Crystal record: Lu3TaN4 (Cmmm)

This crystal was derived from Sc3TaN4 (Cmmm) by replacing Sc by Lu.

PBEsol: plane-wave DFT (our DFT code), gave the structure
PET-OMAD-S: machine-learned potential, relaxed for itself
optB88-vdW: plane-wave DFT (VASP), relaxed for itself

Computing times, on virtual CPUs of a shared AMD EPYC server
Method | k-points | One run
PBEsol (our DFT code) | 8×8×12 | 71 s on 1 CPU
optB88-vdW (VASP) | 8×8×12 | not given
r2SCAN (our DFT code) | 8×8×12 | 90 s on 1 CPU
OFR2 (VASP) | 8×8×12 | not given
HSE06 (our DFT code) | 7×7×10 | 51 s on 8 CPUs
PET-OMAD-S | n/a | under 1 s on 1 CPU
One run is the wall time to compute the 8-atom cell from scratch, at fixed geometry with those k-points, plus any analysis of its bands, orbitals and charges, which differs between methods.

The density of states is a broadened average over interpolated bands, and can be 20% or more from the value at the Fermi level itself.

data_Lu3TaN4
_symmetry_space_group_name_H-M 'Cmmm'
_symmetry_Int_Tables_number 65
_cell_length_a 6.52
_cell_length_b 9.157
_cell_length_c 3.233
_cell_angle_alpha 90
_cell_angle_beta 90
_cell_angle_gamma 90
loop_
_atom_site_label
_atom_site_fract_x
_atom_site_fract_y
_atom_site_fract_z
N1 0.2646 0 0.5
N2 0 0.2601 0
Lu1 0 0 0
Lu2 0.25 0.25 0.5
Ta1 0 0.5 0

Property | PBEsol | PET-OMAD-S | optB88-vdW
Formation energy (eV/atom) | −1.779 | −1.622 | −1.852
Volume per atom (Å³) | 12.06 | 11.94 | 12.45
Bulk modulus (GPa) | 229 | 223 | n/a
Density of states at E_F (states/eV per atom) | 0.21 | n/a | 0.22
Shear modulus (GPa) | 172 | 145 | n/a
Debye temperature from elasticity (K) | 519 | 478 | n/a
Highest phonon at Γ (cm⁻¹) | 609 | 649 | n/a

It has no band gap in PBEsol, and the states at the Fermi level are mainly Ta d, Lu d and N p. It has none in HSE06 either.

At 0 K, PBEsol in the program VASP finds no imaginary vibration at the zone centre.